Ti6C3SO (C2)

Ti6C3SO was modelled from Ti6C3O2 (C2/m) by replacing 50% of the O by S in an ordered pattern.

Structure relaxed by r2SCAN in our DFT code. Relaxed separately: the hybrid HSE06 (our DFT code), PBEsol (our DFT code) and the machine-learned potential MACE-MPA-0.

Computing times, on virtual CPUs of a shared AMD EPYC server
Method | k-points | One run
r2SCAN (our DFT code) | 7×7×6 | 1.8 min on 1 CPU
r2SCAN (VASP) | 7×7×6 | not given
PBEsol (our DFT code) | 7×7×6 | 75 s on 1 CPU
SCAN+rVV10 (VASP) | 7×7×6 | not given
r2SCAN (our DFT code, second run) | 7×7×6 | 66 s on 1 CPU
HSE06 (our DFT code) | 7×7×6 | 3.5 min on 6 CPUs
MACE-MPA-0 | n/a | under 1 s on 1 CPU
PBEsol+DMFT (w2dynamics) | 8×8×6 | not given
One run is the wall time to compute the 11-atom cell from scratch, at fixed geometry with those k-points, plus any analysis of its bands, orbitals and charges, which differs between methods. DMFT's k-points and times are for primitive cells, which can have fewer atoms, and one run covers its bands and all the iterations of its loop.

The formation energy's elemental references include diamond-cubic C and the S8 molecule. HSE06 tends to make a metal's bands too wide and its moments too large, so a GGA is often nearer to measurement. The density of states is a broadened average over interpolated bands, and can be 20% or more from the value at the Fermi level itself.

Method | Formation energy (eV/atom) | Volume per atom (Å³) | Bulk modulus (GPa) | Density of states within 0.4 eV of E_F (states/eV per atom)
r2SCAN | −1.417 | 11.97 | n/a | 0.43
HSE06 | −1.364 | 11.76 | n/a | 0.32
PBEsol | −1.342 | 11.67 | n/a | 0.43
MACE-MPA-0 | −1.281 | 11.95 | 168 | n/a

It has no band gap in r2SCAN, and the states at the Fermi level are mainly Ti d. It has none in HSE06 either. Dynamical mean-field theory (PBEsol+DMFT in w2dynamics; U = 4.6 eV and J = 0.57 eV on Ti d; a static U of 8 eV on O p and 3 eV on S p) describes the paramagnet at 600 K. Such results depend on U and J, and some true Mott insulators stay metals. The paramagnet is a Fermi liquid. It has a mass enhancement of 1.2 and no large unscreened d moment.

At 0 K, PBEsol finds no imaginary vibration at the zone centre. Its r2SCAN energy of mixing from Ti6C3O2 and Ti6C3S2 in the C2/m structure is +60 meV/atom.

data_Ti6C3SO
_symmetry_space_group_name_H-M 'C2'
_symmetry_Int_Tables_number 5
_cell_length_a 5.388
_cell_length_b 9.328
_cell_length_c 5.536
_cell_angle_alpha 90
_cell_angle_beta 108.89
_cell_angle_gamma 90
loop_
_atom_site_label
_atom_site_fract_x
_atom_site_fract_y
_atom_site_fract_z
C1 0 0.0025 0
C2 0 0.3314 0
C3 0 0.6659 0
S1 0 0.1642 0.5
O1 0 0.8323 0.5
Ti1 0.2435 0.4947 0.209
Ti2 0.2451 0.1744 0.2197
Ti3 0.2253 0.8326 0.2243